Relaxed structures: In3GaAs2Sb2

Biaxial strain was applied to In3GaAs2Sb2 in the (010) plane. Positive strain is tensile. Indices refer to the conventional cell of the ordered crystal (Cm). On the hexagonal axes of the simpler crystal in which Ga and In aren't told apart, (010) is of the type {11-20}. The atoms and the rest of the lattice relaxed, so that the only stress is the imposed one.

In3GaAs2Sb2 (Cm), relaxed in WC (GPAW):
{"group": "Cm", "cell": {"a": 14.509, "b": 4.378, "c": 7.595, "beta": 100.01}, "sites": [["As", "2a", 0.0593, 0.5, 0.1865], ["As", "2a", 0.0707, 0, 0.6905], ["Ga", "2a", 0.2436, 0, 0.748], ["In", "2a", 0.0048, 0, 0.9975], ["In", "2a", 0.0089, 0.5, 0.5068], ["In", "2a", 0.243, 0.5, 0.2468], ["Sb", "2a", 0.3076, 0.5, 0.9232], ["Sb", "2a", 0.3122, 0, 0.4507]]}

In3GaAs2Sb2 (Cm), -1.2% biaxial strain in the (010) plane, relaxed in r2SCAN (VASP):
{"group": "Cm", "cell": {"a": 14.416, "b": 4.44, "c": 7.555, "beta": 99.96}, "sites": [["As", "2a", 0.0587, 0.5, 0.1852], ["As", "2a", 0.0711, 0, 0.6897], ["Ga", "2a", 0.2433, 0, 0.7489], ["In", "2a", 0.0052, 0, 0.9987], ["In", "2a", 0.0098, 0.5, 0.5084], ["In", "2a", 0.2434, 0.5, 0.2482], ["Sb", "2a", 0.3068, 0.5, 0.9208], ["Sb", "2a", 0.3117, 0, 0.4501]]}

In3GaAs2Sb2 (Cm), -1.2% biaxial strain in the (010) plane, relaxed in PBEsol (Quantum ESPRESSO):
{"group": "Cm", "cell": {"a": 14.343, "b": 4.424, "c": 7.514, "beta": 100.0}, "sites": [["As", "2a", 0.0586, 0.5, 0.185], ["As", "2a", 0.0707, 0, 0.6894], ["Ga", "2a", 0.2436, 0, 0.7494], ["In", "2a", 0.0052, 0, 0.9987], ["In", "2a", 0.0097, 0.5, 0.5085], ["In", "2a", 0.2435, 0.5, 0.2483], ["Sb", "2a", 0.307, 0.5, 0.9208], ["Sb", "2a", 0.3118, 0, 0.4499]]}

In3GaAs2Sb2 (Cm), -1.2% biaxial strain in the (010) plane, relaxed in LDA (CP2K):
{"group": "Cm", "cell": {"a": 14.238, "b": 4.391, "c": 7.461, "beta": 99.99}, "sites": [["As", "2a", 0.0586, 0.5, 0.1851], ["As", "2a", 0.0709, 0, 0.6896], ["Ga", "2a", 0.2438, 0, 0.7492], ["In", "2a", 0.005, 0, 0.9987], ["In", "2a", 0.0095, 0.5, 0.5085], ["In", "2a", 0.2437, 0.5, 0.2483], ["Sb", "2a", 0.3069, 0.5, 0.9208], ["Sb", "2a", 0.3117, 0, 0.4498]]}

In3GaAs2Sb2 (Cm), +1.2% biaxial strain in the (010) plane, relaxed in r2SCAN (VASP):
{"group": "Cm", "cell": {"a": 14.766, "b": 4.369, "c": 7.738, "beta": 99.96}, "sites": [["As", "2a", 0.0599, 0.5, 0.1877], ["As", "2a", 0.072, 0, 0.6919], ["Ga", "2a", 0.2428, 0, 0.7463], ["In", "2a", 0.0046, 0, 0.9965], ["In", "2a", 0.0088, 0.5, 0.5061], ["In", "2a", 0.2424, 0.5, 0.2455], ["Sb", "2a", 0.3074, 0.5, 0.9236], ["Sb", "2a", 0.3122, 0, 0.4523]]}

In3GaAs2Sb2 (Cm), +1.2% biaxial strain in the (010) plane, relaxed in PBEsol (Quantum ESPRESSO):
{"group": "Cm", "cell": {"a": 14.692, "b": 4.347, "c": 7.697, "beta": 100.0}, "sites": [["As", "2a", 0.0599, 0.5, 0.1876], ["As", "2a", 0.0716, 0, 0.6918], ["Ga", "2a", 0.2429, 0, 0.7466], ["In", "2a", 0.0045, 0, 0.9964], ["In", "2a", 0.0086, 0.5, 0.5058], ["In", "2a", 0.2426, 0.5, 0.2455], ["Sb", "2a", 0.3077, 0.5, 0.9238], ["Sb", "2a", 0.3123, 0, 0.4525]]}

In3GaAs2Sb2 (Cm), +1.2% biaxial strain in the (010) plane, relaxed in LDA (CP2K):
{"group": "Cm", "cell": {"a": 14.584, "b": 4.316, "c": 7.642, "beta": 99.99}, "sites": [["As", "2a", 0.0599, 0.5, 0.1877], ["As", "2a", 0.0717, 0, 0.6918], ["Ga", "2a", 0.2432, 0, 0.7468], ["In", "2a", 0.0043, 0, 0.9962], ["In", "2a", 0.0083, 0.5, 0.5059], ["In", "2a", 0.2428, 0.5, 0.2456], ["Sb", "2a", 0.3076, 0.5, 0.9238], ["Sb", "2a", 0.3122, 0, 0.4523]]}

In3GaAs2Sb2 (Cm), +2.4% biaxial strain in the (010) plane, relaxed in r2SCAN (VASP):
{"group": "Cm", "cell": {"a": 14.941, "b": 4.34, "c": 7.83, "beta": 99.96}, "sites": [["As", "2a", 0.0605, 0.5, 0.1885], ["As", "2a", 0.0723, 0, 0.6925], ["Ga", "2a", 0.2425, 0, 0.7456], ["In", "2a", 0.0044, 0, 0.9958], ["In", "2a", 0.0084, 0.5, 0.5052], ["In", "2a", 0.2421, 0.5, 0.2446], ["Sb", "2a", 0.3076, 0.5, 0.9246], ["Sb", "2a", 0.3123, 0, 0.4532]]}

In3GaAs2Sb2 (Cm), +2.4% biaxial strain in the (010) plane, relaxed in PBEsol (Quantum ESPRESSO):
{"group": "Cm", "cell": {"a": 14.866, "b": 4.316, "c": 7.788, "beta": 100.0}, "sites": [["As", "2a", 0.0604, 0.5, 0.1886], ["As", "2a", 0.072, 0, 0.6925], ["Ga", "2a", 0.2427, 0, 0.7458], ["In", "2a", 0.0043, 0, 0.9954], ["In", "2a", 0.0081, 0.5, 0.5048], ["In", "2a", 0.2422, 0.5, 0.2445], ["Sb", "2a", 0.3079, 0.5, 0.925], ["Sb", "2a", 0.3125, 0, 0.4533]]}

In3GaAs2Sb2 (Cm), +2.4% biaxial strain in the (010) plane, relaxed in WC (GPAW):
{"group": "Cm", "cell": {"a": 14.857, "b": 4.312, "c": 7.777, "beta": 100.0}, "sites": [["As", "2a", 0.0605, 0.5, 0.1886], ["As", "2a", 0.0715, 0, 0.6924], ["Ga", "2a", 0.2429, 0, 0.7459], ["In", "2a", 0.0043, 0, 0.9956], ["In", "2a", 0.008, 0.5, 0.5046], ["In", "2a", 0.2422, 0.5, 0.2445], ["Sb", "2a", 0.3082, 0.5, 0.9257], ["Sb", "2a", 0.3125, 0, 0.4527]]}

In3GaAs2Sb2 (Cm), +2.4% biaxial strain in the (010) plane, relaxed in LDA (CP2K):
{"group": "Cm", "cell": {"a": 14.757, "b": 4.286, "c": 7.733, "beta": 99.99}, "sites": [["As", "2a", 0.0605, 0.5, 0.1886], ["As", "2a", 0.0721, 0, 0.6926], ["Ga", "2a", 0.2429, 0, 0.7459], ["In", "2a", 0.0041, 0, 0.9954], ["In", "2a", 0.0079, 0.5, 0.5049], ["In", "2a", 0.2424, 0.5, 0.2446], ["Sb", "2a", 0.3078, 0.5, 0.9249], ["Sb", "2a", 0.3123, 0, 0.4531]]}

In3GaAs2Sb2 (Cm), +2.4% biaxial strain in the (010) plane, other dimensions held, relaxed in r2SCAN (VASP):
{"group": "Cm", "cell": {"a": 14.941, "b": 4.402, "c": 7.83, "beta": 99.96}, "sites": [["As", "2a", 0.0603, 0.5, 0.1878], ["As", "2a", 0.072, 0, 0.6919], ["Ga", "2a", 0.2426, 0, 0.7461], ["In", "2a", 0.0046, 0, 0.9966], ["In", "2a", 0.0087, 0.5, 0.5057], ["In", "2a", 0.2424, 0.5, 0.2457], ["Sb", "2a", 0.3073, 0.5, 0.9239], ["Sb", "2a", 0.312, 0, 0.4523]]}

In3GaAs2Sb2 (Cm), +2.4% biaxial strain in the (010) plane, other dimensions held, relaxed in PBEsol (Quantum ESPRESSO):
{"group": "Cm", "cell": {"a": 14.866, "b": 4.381, "c": 7.788, "beta": 100.0}, "sites": [["As", "2a", 0.0603, 0.5, 0.1878], ["As", "2a", 0.0716, 0, 0.6918], ["Ga", "2a", 0.2428, 0, 0.7464], ["In", "2a", 0.0045, 0, 0.9965], ["In", "2a", 0.0085, 0.5, 0.5055], ["In", "2a", 0.2426, 0.5, 0.2456], ["Sb", "2a", 0.3075, 0.5, 0.9241], ["Sb", "2a", 0.3121, 0, 0.4524]]}

In3GaAs2Sb2 (Cm), +2.4% biaxial strain in the (010) plane, other dimensions held, relaxed in LDA (CP2K):
{"group": "Cm", "cell": {"a": 14.757, "b": 4.35, "c": 7.733, "beta": 99.99}, "sites": [["As", "2a", 0.0603, 0.5, 0.1879], ["As", "2a", 0.0718, 0, 0.6919], ["Ga", "2a", 0.2431, 0, 0.7464], ["In", "2a", 0.0043, 0, 0.9964], ["In", "2a", 0.0083, 0.5, 0.5056], ["In", "2a", 0.2427, 0.5, 0.2456], ["Sb", "2a", 0.3075, 0.5, 0.9241], ["Sb", "2a", 0.312, 0, 0.4521]]}
